Relaxed structures: TaWS4

Biaxial strain was applied to a sheet of TaWS4 in its plane. Positive strain is tensile. Only the atoms relaxed in the strained cells.

A sheet of TaWS4, relaxed in PBE (our DFT code):
6
Lattice="5.681 0 0 0 3.2732 0 0 0 16.143" pbc="T T F"
S 3.761 0 6.529
S 0.97 1.637 6.502
Ta 0.021 0 8.07
W 2.826 1.637 8.07
S 3.761 0 9.612
S 0.97 1.637 9.638

A sheet of TaWS4, relaxed in optB88-vdW (CP2K):
6
Lattice="5.67 0 0 0 3.2681 0 0 0 16.143" pbc="T T F"
S 3.757 0 6.523
S 0.964 1.634 6.498
Ta 0.021 0 8.07
W 2.82 1.634 8.07
S 3.757 0 9.618
S 0.964 1.634 9.642

A sheet of TaWS4, +1.2% biaxial strain in its plane, relaxed in PBE (our DFT code):
6
Lattice="5.7491 0 0 0 3.3127 0 0 0 16.143" pbc="T T F"
S 3.805 0 6.542
S 0.983 1.656 6.516
Ta 0.022 0 8.07
W 2.859 1.656 8.07
S 3.805 0 9.598
S 0.983 1.656 9.625

A sheet of TaWS4, +2.4% biaxial strain in its plane, relaxed in PBE (our DFT code):
6
Lattice="5.8173 0 0 0 3.352 0 0 0 16.143" pbc="T T F"
S 0.996 1.676 6.529
S 3.848 0 6.556
Ta 0.023 0 8.07
W 2.893 1.676 8.07
S 3.848 0 9.585
S 0.996 1.676 9.612

A sheet of TaWS4, +3.6% biaxial strain in its plane, relaxed in PBE (our DFT code):
6
Lattice="5.8855 0 0 0 3.3912 0 0 0 16.143" pbc="T T F"
S 1.009 1.696 6.541
S 3.892 0 6.569
Ta 0.024 0 8.07
W 2.926 1.696 8.07
S 3.892 0 9.572
S 1.009 1.696 9.599

A sheet of TaWS4, +3.6% biaxial strain in its plane, relaxed in LDA (VASP):
6
Lattice="5.7809 0 0 0 3.3314 0 0 0 16.143" pbc="T T F"
S 3.823 0 6.579
S 0.991 1.666 6.554
Ta 0.022 0 8.07
W 2.875 1.666 8.07
S 3.823 0 9.562
S 0.991 1.666 9.587

A sheet of TaWS4, +3.6% biaxial strain in its plane, relaxed in r2SCAN (our DFT code):
6
Lattice="5.8772 0 0 0 3.3862 0 0 0 16.143" pbc="T T F"
S 3.887 0 6.58
S 1.005 1.693 6.552
Ta 0.028 0 8.07
W 2.92 1.693 8.07
S 3.887 0 9.56
S 1.005 1.693 9.589

A sheet of TaWS4, +3.6% biaxial strain in its plane, relaxed in optB88-vdW (CP2K):
6
Lattice="5.8742 0 0 0 3.3856 0 0 0 16.143" pbc="T T F"
S 1.002 1.693 6.535
S 3.889 0 6.56
Ta 0.024 0 8.07
W 2.921 1.693 8.07
S 3.889 0 9.581
S 1.002 1.693 9.605
